Computed properties of La3CoSn (Pm-3m)

The starting structure is a calculated one from the Alexandria database (agm002455164).

How was it computed?
The geometry is from r2SCAN (our DFT code, 500 eV cutoff) under symmetry constraints. Values from the hybrid HSE06 (our DFT code) and PBEsol (our DFT code) follow a separate relaxation.

Computing times, on virtual CPUs of a shared AMD EPYC server
Method | k-points | One run
r2SCAN (our DFT code) | 8×8×8 | 34 s on 1 CPU
r2SCAN (VASP) | 8×8×8 | not given
PBEsol (our DFT code) | 8×8×8 | 24 s on 1 CPU
OFR2 (VASP) | 8×8×8 | not given
r2SCAN+rVV10 (VASP) | 8×8×8 | not given
HSE06 (our DFT code) | 7×7×7 | 57 s on 6 CPUs
HISS+SOC (our DFT code) | 7×7×7 | 1.8 min on 16 CPUs
PBEsol+DMFT (w2dynamics) | 6×6×6 | not given
One run is the wall time to compute the 5-atom cell from scratch, at fixed geometry with those k-points, plus any analysis of its bands, orbitals and charges, which differs between methods. DMFT's k-points and times are for primitive cells, which can have fewer atoms, and one run covers its bands and all the iterations of its loop.

The properties listed below are for a state with no moment on Co. HSE06 tends to make a metal's bands too wide and its moments too large, so a GGA is often nearer to measurement. The density of states is a broadened average over interpolated bands, and can be 20% or more from the value at the Fermi level itself. The k-mesh alone can make changes of about 3% in the density of states, so its trend here is hardly resolved.

What does the calculation predict?
Property | r2SCAN | HSE06 | PBEsol
Formation energy (eV/atom) | −0.473 | −0.375 | −0.448
Volume per atom (Å³) | 29.50 | 29.40 | 28.27
Bulk modulus (GPa) | n/a | 53 | 55
Density of states at E_F (states/eV per atom) | 0.67 | 0.59 | 0.76
Shear modulus (GPa) | n/a | 28 | 27

It has no band gap in r2SCAN. It has none in HSE06 or HISS+SOC either. r2SCAN in the program GPAW has no result, as it didn't converge within the allowed steps. WC in the program GPAW has no result, as it didn't converge within the allowed steps. Dynamical mean-field theory (PBEsol+DMFT in w2dynamics; U = 7.3 eV and J = 0.88 eV on Co d; no 4f states) describes the paramagnet at 600 K. Such results depend on U and J. The paramagnet is a Fermi liquid. It has a mass enhancement of 1.0 and no large unscreened d moment.

What is known of its stability?
At 0 K, r2SCAN finds no imaginary vibration at the zone centre, though the machine-learned potential SevenNet-l3i5 finds a vibration that is very soft or unstable.

Where are the atoms?
data_La3CoSn
_symmetry_space_group_name_H-M 'Pm-3m'
_symmetry_Int_Tables_number 221
_cell_length_a 5.284
_cell_length_b 5.284
_cell_length_c 5.284
_cell_angle_alpha 90
_cell_angle_beta 90
_cell_angle_gamma 90
loop_
_atom_site_label
_atom_site_fract_x
_atom_site_fract_y
_atom_site_fract_z
Co1 0.5 0.5 0.5
Sn1 0 0 0
La1 0 0.5 0.5